Relaxed structures: AuCu3

In AuCu3, one Cu atom in 24 was replaced by V, Ru or Ir. All runs used one cell of 32 atoms, in which the atoms and the lattice relaxed.

V substituting for Cu in AuCu3 (Pm-3m), 1 in 24, spin-polarized, relaxed in r2SCAN:
{"group": "P4/mmm", "cell": {"a": 7.51, "c": 7.465}, "sites": [["Au", "4j", 0.2521, 0.2521, 0], ["Au", "4k", 0.2506, 0.2506, 0.5], ["Cu", "1b", 0, 0, 0.5], ["Cu", "1c", 0.5, 0.5, 0], ["Cu", "1d", 0.5, 0.5, 0.5], ["Cu", "2e", 0, 0.5, 0.5], ["Cu", "2f", 0, 0.5, 0], ["Cu", "8s", 0, 0.2529, 0.2519], ["Cu", "8t", 0.2512, 0.5, 0.2505], ["V", "1a", 0, 0, 0]]}

V substituting for Cu in AuCu3 (Pm-3m), 1 in 24, spin-polarized, relaxed in PBEsol:
{"group": "P4/mmm", "cell": {"a": 7.472, "c": 7.4}, "sites": [["Au", "4j", 0.2515, 0.2515, 0], ["Au", "4k", 0.2506, 0.2506, 0.5], ["Cu", "1b", 0, 0, 0.5], ["Cu", "1c", 0.5, 0.5, 0], ["Cu", "1d", 0.5, 0.5, 0.5], ["Cu", "2e", 0, 0.5, 0.5], ["Cu", "2f", 0, 0.5, 0], ["Cu", "8s", 0, 0.2512, 0.2513], ["Cu", "8t", 0.2509, 0.5, 0.2502], ["V", "1a", 0, 0, 0]]}

Ru substituting for Cu in AuCu3 (Pm-3m), 1 in 24, relaxed in r2SCAN:
{"group": "P4/mmm", "cell": {"a": 7.532, "c": 7.395}, "sites": [["Au", "4j", 0.2547, 0.2547, 0], ["Au", "4k", 0.2493, 0.2493, 0.5], ["Cu", "1b", 0, 0, 0.5], ["Cu", "1c", 0.5, 0.5, 0], ["Cu", "1d", 0.5, 0.5, 0.5], ["Cu", "2e", 0, 0.5, 0.5], ["Cu", "2f", 0, 0.5, 0], ["Cu", "8s", 0, 0.2503, 0.2486], ["Cu", "8t", 0.2494, 0.5, 0.2516], ["Ru", "1a", 0, 0, 0]]}

Ru substituting for Cu in AuCu3 (Pm-3m), 1 in 24, relaxed in PBEsol:
{"group": "P4/mmm", "cell": {"a": 7.49, "c": 7.354}, "sites": [["Au", "4j", 0.2545, 0.2545, 0], ["Au", "4k", 0.2494, 0.2494, 0.5], ["Cu", "1b", 0, 0, 0.5], ["Cu", "1c", 0.5, 0.5, 0], ["Cu", "1d", 0.5, 0.5, 0.5], ["Cu", "2e", 0, 0.5, 0.5], ["Cu", "2f", 0, 0.5, 0], ["Cu", "8s", 0, 0.2504, 0.2488], ["Cu", "8t", 0.2496, 0.5, 0.2515], ["Ru", "1a", 0, 0, 0]]}

Ir substituting for Cu in AuCu3 (Pm-3m), 1 in 24, relaxed in r2SCAN:
{"group": "P4/mmm", "cell": {"a": 7.524, "c": 7.423}, "sites": [["Au", "4j", 0.2561, 0.2561, 0], ["Au", "4k", 0.2491, 0.2491, 0.5], ["Cu", "1b", 0, 0, 0.5], ["Cu", "1c", 0.5, 0.5, 0], ["Cu", "1d", 0.5, 0.5, 0.5], ["Cu", "2e", 0, 0.5, 0.5], ["Cu", "2f", 0, 0.5, 0], ["Cu", "8s", 0, 0.2511, 0.2484], ["Cu", "8t", 0.2492, 0.5, 0.2525], ["Ir", "1a", 0, 0, 0]]}

Ir substituting for Cu in AuCu3 (Pm-3m), 1 in 24, relaxed in PBEsol:
{"group": "P4/mmm", "cell": {"a": 7.484, "c": 7.376}, "sites": [["Au", "4j", 0.2558, 0.2558, 0], ["Au", "4k", 0.2491, 0.2491, 0.5], ["Cu", "1b", 0, 0, 0.5], ["Cu", "1c", 0.5, 0.5, 0], ["Cu", "1d", 0.5, 0.5, 0.5], ["Cu", "2e", 0, 0.5, 0.5], ["Cu", "2f", 0, 0.5, 0], ["Cu", "8s", 0, 0.2512, 0.2486], ["Cu", "8t", 0.2495, 0.5, 0.2523], ["Ir", "1a", 0, 0, 0]]}
